Relaxed structures: Sc4InAlN6

A uniaxial stress strained Sc4InAlN6 along [001]. Positive strain is tensile. Indices refer to the conventional cell of the ordered crystal (C2/m). On the hexagonal axes of the simpler crystal in which Al and In aren't told apart, [001] is of the type <10-10>. The atoms and the rest of the lattice relaxed, so that the only stress is the imposed one.

Sc4InAlN6 (C2/m), relaxed in PBE:
{"group": "C2/m", "cell": {"a": 16.311, "b": 3.185, "c": 5.521, "beta": 109.51}, "sites": [["Al", "2a", 0, 0, 0], ["In", "2d", 0, 0.5, 0.5], ["N", "4i", 0.079, 0.5, 0.2307], ["N", "4i", 0.0837, 0, 0.7714], ["N", "4i", 0.2478, 0.5, 0.7419], ["Sc", "4i", 0.1648, 0.5, 0.0006], ["Sc", "4i", 0.1651, 0, 0.4972]]}

Sc4InAlN6 (C2/m), -2% uniaxial strain along [001], relaxed in PBE:
{"group": "C2/m", "cell": {"a": 16.299, "b": 3.202, "c": 5.41, "beta": 108.81}, "sites": [["Al", "2a", 0, 0, 0], ["In", "2d", 0, 0.5, 0.5], ["N", "4i", 0.0791, 0.5, 0.2324], ["N", "4i", 0.0837, 0, 0.7732], ["N", "4i", 0.2477, 0.5, 0.7421], ["Sc", "4i", 0.165, 0.5, 0.001], ["Sc", "4i", 0.165, 0, 0.4985]]}

Sc4InAlN6 (C2/m), -2% uniaxial strain along [001], relaxed in r2SCAN:
{"group": "C2/m", "cell": {"a": 16.232, "b": 3.184, "c": 5.382, "beta": 108.86}, "sites": [["Al", "2a", 0, 0, 0], ["In", "2d", 0, 0.5, 0.5], ["N", "4i", 0.0788, 0.5, 0.2325], ["N", "4i", 0.083, 0, 0.7716], ["N", "4i", 0.2479, 0.5, 0.7426], ["Sc", "4i", 0.1648, 0, 0.498], ["Sc", "4i", 0.1648, 0.5, 0.0009]]}

Sc4InAlN6 (C2/m), -1% uniaxial strain along [001], relaxed in PBE:
{"group": "C2/m", "cell": {"a": 16.302, "b": 3.193, "c": 5.465, "beta": 109.14}, "sites": [["Al", "2a", 0, 0, 0], ["In", "2d", 0, 0.5, 0.5], ["N", "4i", 0.0791, 0.5, 0.2317], ["N", "4i", 0.0837, 0, 0.7723], ["N", "4i", 0.2478, 0.5, 0.7421], ["Sc", "4i", 0.1649, 0.5, 0.0008], ["Sc", "4i", 0.165, 0, 0.4979]]}

Sc4InAlN6 (C2/m), -1% uniaxial strain along [001], relaxed in r2SCAN:
{"group": "C2/m", "cell": {"a": 16.233, "b": 3.175, "c": 5.437, "beta": 109.17}, "sites": [["Al", "2a", 0, 0, 0], ["In", "2d", 0, 0.5, 0.5], ["N", "4i", 0.0788, 0.5, 0.2317], ["N", "4i", 0.083, 0, 0.7707], ["N", "4i", 0.2479, 0.5, 0.7425], ["Sc", "4i", 0.1648, 0.5, 0.0006], ["Sc", "4i", 0.1648, 0, 0.4974]]}

Sc4InAlN6 (C2/m), +1% uniaxial strain along [001], relaxed in PBE:
{"group": "C2/m", "cell": {"a": 16.328, "b": 3.176, "c": 5.576, "beta": 109.92}, "sites": [["Al", "2a", 0, 0, 0], ["In", "2d", 0, 0.5, 0.5], ["N", "4i", 0.079, 0.5, 0.2297], ["N", "4i", 0.0838, 0, 0.7703], ["N", "4i", 0.2479, 0.5, 0.7417], ["Sc", "4i", 0.1648, 0.5, 0.0005], ["Sc", "4i", 0.1651, 0, 0.4965]]}

Sc4InAlN6 (C2/m), +1% uniaxial strain along [001], relaxed in r2SCAN:
{"group": "C2/m", "cell": {"a": 16.256, "b": 3.159, "c": 5.546, "beta": 109.92}, "sites": [["Al", "2a", 0, 0, 0], ["In", "2d", 0, 0.5, 0.5], ["N", "4i", 0.0787, 0.5, 0.2298], ["N", "4i", 0.0831, 0, 0.7687], ["N", "4i", 0.248, 0.5, 0.7422], ["Sc", "4i", 0.1647, 0.5, 0.0003], ["Sc", "4i", 0.1649, 0, 0.4961]]}

Sc4InAlN6 (C2/m), +2% uniaxial strain along [001], relaxed in PBE:
{"group": "C2/m", "cell": {"a": 16.308, "b": 3.168, "c": 5.631, "beta": 109.96}, "sites": [["Al", "2a", 0, 0, 0], ["In", "2d", 0, 0.5, 0.5], ["N", "4i", 0.0789, 0.5, 0.9294], ["N", "4i", 0.0839, 0, 0.3986], ["N", "4i", 0.248, 0.5, 0.7544], ["Sc", "4i", 0.1647, 0.5, 0.329], ["Sc", "4i", 0.1652, 0, 0.8347]]}

Sc4InAlN6 (C2/m), +2% uniaxial strain along [001], relaxed in r2SCAN:
{"group": "C2/m", "cell": {"a": 16.237, "b": 3.151, "c": 5.601, "beta": 109.96}, "sites": [["Al", "2a", 0, 0, 0], ["In", "2d", 0, 0.5, 0.5], ["N", "4i", 0.0786, 0.5, 0.9286], ["N", "4i", 0.0833, 0, 0.399], ["N", "4i", 0.2481, 0.5, 0.7542], ["Sc", "4i", 0.1646, 0.5, 0.3289], ["Sc", "4i", 0.165, 0, 0.8345]]}

Sc4InAlN6 (C2/m), +2% uniaxial strain along [001], other dimensions held, relaxed in PBE:
{"group": "C2/m", "cell": {"a": 16.348, "b": 3.185, "c": 5.631, "beta": 109.87}, "sites": [["Al", "2a", 0, 0, 0], ["In", "2d", 0, 0.5, 0.5], ["N", "4i", 0.0791, 0.5, 0.2298], ["N", "4i", 0.0838, 0, 0.7705], ["N", "4i", 0.2479, 0.5, 0.7414], ["Sc", "4i", 0.1646, 0.5, 0.0007], ["Sc", "4i", 0.1654, 0, 0.4967]]}

Sc4InAlN6 (C2/m), +2% uniaxial strain along [001], other dimensions held, relaxed in r2SCAN:
{"group": "C2/m", "cell": {"a": 16.278, "b": 3.167, "c": 5.601, "beta": 109.88}, "sites": [["Al", "2a", 0, 0, 0], ["In", "2d", 0, 0.5, 0.5], ["N", "4i", 0.0787, 0.5, 0.2298], ["N", "4i", 0.0831, 0, 0.7688], ["N", "4i", 0.248, 0.5, 0.7419], ["Sc", "4i", 0.1645, 0.5, 0.0004], ["Sc", "4i", 0.1651, 0, 0.4963]]}
